Crystal record: BeZnSn2As4 (I-4)

The starting structure is a calculated one from the Open Quantum Materials Database.

The geometry is from r2SCAN (VASP, 500 eV cutoff) under symmetry constraints. Single-point runs followed with the hybrid HSE06 (VASP). Values from PBEsol (ABINIT) and the machine-learned potential PET-MAD-S 1.6 follow a separate relaxation.

Computing times, on virtual CPUs of a shared Intel Xeon server
Method | k-points | One run
r2SCAN (VASP) | 10×10×10 | not given
r2SCAN (GPAW) | 10×10×10 | 8.8 min on 8 CPUs
PBEsol (ABINIT) | 10×10×10 | not given
MS-PBEl (VASP) | 10×10×10 | not given
HSE12s (VASP) | 5×5×5 | not given
HSE06 (VASP) | 5×5×5 | not given
PET-MAD-S 1.6 | n/a | under 1 s on 1 CPU
One run is the wall time to compute the 8-atom cell from scratch, at fixed geometry with those k-points, plus any analysis of its bands, orbitals and charges, which differs between methods.

Property | Method and value
Band gap (eV) | r2SCAN gives 0.79, HSE06 gives 1.15, PBEsol gives 0.37
Formation energy (eV/atom) | r2SCAN gives −0.257, PBEsol gives −0.151, PET-MAD-S 1.6 gives −0.256
Volume per atom (Å³) | r2SCAN gives 23.75, PBEsol gives 23.41, PET-MAD-S 1.6 gives 23.75
Bulk modulus (GPa) | PET-MAD-S 1.6 gives 61
Harmonic-mean electron mass (m_e) | r2SCAN gives 0.065
Harmonic-mean hole mass (m_e) | r2SCAN gives 0.13

In r2SCAN the gap is direct; the valence edge is mainly As p; the conduction edge is mainly As s, Sn s and As p.

At 0 K, PET-MAD-S 1.6 finds no imaginary vibration in a supercell of 64 atoms.

The crystal is tetragonal (I-4). Its primitive cell in POSCAR format:
BeZnSn2As4
1.0
-2.8664 2.8664 5.7807
2.8664 -2.8664 5.7807
2.8664 2.8664 -5.7807
Be Zn As Sn
1 1 4 2
Direct
0 0 0
0.25 0.75 0.5
0.9078 0.3561 0.0244
0.6439 0.6683 0.5517
0.3317 0.8834 0.9756
0.1166 0.0922 0.4483
0.5 0.5 0
0.75 0.25 0.5

Be has 4 As at 2.29 Å; Zn has 4 As at 2.46 Å; Sn has 4 As at 2.61 to 2.63 Å.